Crystal record: BaCa3Sr2Fe2O12 (P-4)

BaCa3Sr2Fe2O12 was modelled from Ba2SrFeO6 (I4/m) by replacing 75% of the Ba by Ca in an ordered pattern.

How was it computed?
The geometry is from PBEsol (VASP, 520 eV cutoff) under symmetry constraints. Values from the machine-learned potential PET-OMat-S and r2SCAN (VASP) follow a separate relaxation.

Computing times, on virtual CPUs of a shared AMD EPYC server
Method | k-points | One run
PBEsol (VASP) | 6×6×4 | not given
r2SCAN (VASP) | 6×6×4 | not given
MS-PBEl (VASP) | 6×6×4 | not given
HSE06 (VASP) | 3×3×2 | not given
PET-OMat-S | n/a | under 1 s on 1 CPU
PBEsol+DMFT (w2dynamics) | 6×6×4 | 17 min on 8 CPUs
One run is the wall time to compute the 20-atom cell from scratch, at fixed geometry with those k-points, plus any analysis of its bands, orbitals and charges, which differs between methods. DMFT's k-points and times are for primitive cells, which can have fewer atoms, and one run covers its bands and all the iterations of its loop.

A machine-learned potential finds that this structure, once disturbed, distorts and gains at least 31 meV per atom. In a related crystal, the spin moment per atom and density of states within 0.4 eV of E_F still moved on a denser k-mesh. PBEsol often misses the gap of magnetic compounds like this one. The density of states is a broadened average over interpolated bands, and can be 20% or more from the value at the Fermi level itself. The spins were started parallel, and another order may lie lower.

Where are the atoms?
Tetragonal, P-4 (No. 81), with a = 5.607 Å, c = 8.430 Å
O 2g (1/2, 0, 0.477), 2g (1/2, 0, 0.033), 4h (0.200, 0.122, 0.268), 4h (0.617, 0.308, 1/4)
Fe 2g (1/2, 0, 0.257)
Sr 2g (0, 1/2, 0.249)
Ca 1b (0, 0, 1/2), 1c (1/2, 1/2, 0), 1d (1/2, 1/2, 1/2)
Ba 1a (0, 0, 0)

What is known of its stability?
At 0 K, PET-OMat-S finds it unstable, with imaginary vibration at the zone centre (down to 135i cm⁻¹).

What does the calculation predict?
Formation energy (eV/atom): PBEsol gives −2.108, r2SCAN gives −2.245
Spin moment per atom (μB): PBEsol gives 0.40, r2SCAN gives 0.40
Volume per atom (Å³): PBEsol gives 13.25, PET-OMat-S gives 14.02, r2SCAN gives 13.51
Density of states within 0.4 eV of E_F (states/eV per atom): PBEsol gives 0.41, r2SCAN gives 0.24

It has no band gap in PBEsol, and the states at the Fermi level are mainly O p. Dynamical mean-field theory (PBEsol+DMFT in w2dynamics; U = 7.2 eV and J = 0.82 eV on Fe d; a static U of 8 eV on O p) describes the paramagnet at 600 K. Such results depend on U and J, and some true Mott insulators stay metals. The paramagnet is a metal whose carriers scatter off the localised d electrons of Fe, so no mass enhancement is given. It has unscreened d moments of up to 2.7 μB.